Relaxed structures: Pb2TiSnO6

A uniaxial stress strained Pb2TiSnO6 along [110]. Positive strain is tensile. The atoms and the rest of the lattice relaxed, so that the only stress is the imposed one.

Pb2TiSnO6 (Fm-3m), -1% uniaxial strain along [110], relaxed in PBEsol (Quantum ESPRESSO):
{"group": "Immm", "cell": {"a": 5.595, "b": 5.685, "c": 8.009}, "sites": [["O", "4i", 0, 0, 0.244], ["O", "8n", 0.2474, 0.2403, 0], ["Pb", "4j", 0, 0.5, 0.2585], ["Sn", "2c", 0, 0, 0.5], ["Ti", "2a", 0, 0, 0]]}

Pb2TiSnO6 (Fm-3m), +1% uniaxial strain along [110], relaxed in PBEsol (Quantum ESPRESSO):
{"group": "Immm", "cell": {"a": 5.623, "b": 5.708, "c": 7.98}, "sites": [["O", "4i", 0, 0, 0.2438], ["O", "8n", 0.2478, 0.2399, 0], ["Pb", "4j", 0, 0.5, 0.2593], ["Sn", "2c", 0, 0, 0.5], ["Ti", "2a", 0, 0, 0]]}

Pb2TiSnO6 (Fm-3m), +2% uniaxial strain along [110], relaxed in PBEsol (Quantum ESPRESSO):
{"group": "Immm", "cell": {"a": 5.605, "b": 5.764, "c": 7.969}, "sites": [["O", "4i", 0, 0, 0.2437], ["O", "8n", 0.2496, 0.2626, 0.5], ["Pb", "4j", 0, 0.5, 0.2651], ["Sn", "2c", 0, 0, 0.5], ["Ti", "2a", 0, 0, 0]]}

Pb2TiSnO6 (Fm-3m), +2% uniaxial strain along [110], other dimensions held, relaxed in PBEsol (Quantum ESPRESSO):
{"group": "Immm", "cell": {"a": 5.651, "b": 5.764, "c": 7.992}, "sites": [["O", "4i", 0, 0, 0.2436], ["O", "8n", 0.2489, 0.263, 0.5], ["Pb", "4j", 0, 0.5, 0.267], ["Sn", "2c", 0, 0, 0.5], ["Ti", "2a", 0, 0, 0]]}
